Relaxed structures: Ga2AsSb

Films of Ga2AsSb with (010) faces were cut to different thicknesses. Each has the bulk's composition, and bare surfaces. Indices refer to the conventional cell of the ordered crystal (Pmc21). The in-plane lattice was held at the bulk's, and all atoms relaxed.

The (010) surface of Ga2AsSb (Pmc21), 7.3 Å film, relaxed in PBE (VASP):
8
Lattice="6.9501 0 0 0 4.2228 0 0 0 17.8103" pbc="T T F"
Sb 6.138 2.111 6.189
Ga 3.685 2.111 7.121
As 2.466 0 7.726
Ga 6.809 0 7.687
Ga 3.334 0 10.124
As 5.941 0 10.084
Ga 0.21 2.111 10.69
Sb 2.663 2.111 11.622

The (010) surface of Ga2AsSb (Pmc21), 14.6 Å film, relaxed in PBE (VASP):
16
Lattice="6.9501 0 0 0 4.2228 0 0 0 25.1108" pbc="T T F"
Sb 6.198 2.111 6.195
Ga 3.739 2.111 7.09
As 2.513 0 7.708
Ga 6.856 0 7.697
Ga 3.514 0 10.044
As 6.03 0 10.064
Ga 6.805 2.111 11.212
Sb 2.542 2.111 11.327
Sb 6.017 2.111 13.784
Ga 3.33 2.111 13.899
As 2.554 0 15.046
Ga 0.039 0 15.066
Ga 3.381 0 17.414
As 5.988 0 17.403
Ga 0.264 2.111 18.021
Sb 2.723 2.111 18.916

The (010) surface of Ga2AsSb (Pmc21), 21.9 Å film, relaxed in PBE (VASP):
24
Lattice="6.9501 0 0 0 4.2228 0 0 0 32.4113" pbc="T T F"
Sb 6.219 2.111 6.195
Ga 3.76 2.111 7.087
As 2.532 0 7.703
Ga 6.875 0 7.698
Ga 3.532 0 10.04
As 6.046 0 10.066
Ga 6.813 2.111 11.22
Sb 2.552 2.111 11.318
Sb 6.043 2.111 13.794
Ga 3.36 2.111 13.879
As 2.564 0 15.022
Ga 0.049 0 15.085
Ga 3.524 0 17.327
As 6.039 0 17.389
Ga 6.835 2.111 18.532
Sb 2.568 2.111 18.617
Sb 6.027 2.111 21.093
Ga 3.338 2.111 21.191
As 2.571 0 22.345
Ga 0.057 0 22.372
Ga 3.4 0 24.713
As 6.007 0 24.708
Ga 0.285 2.111 25.324
Sb 2.744 2.111 26.216
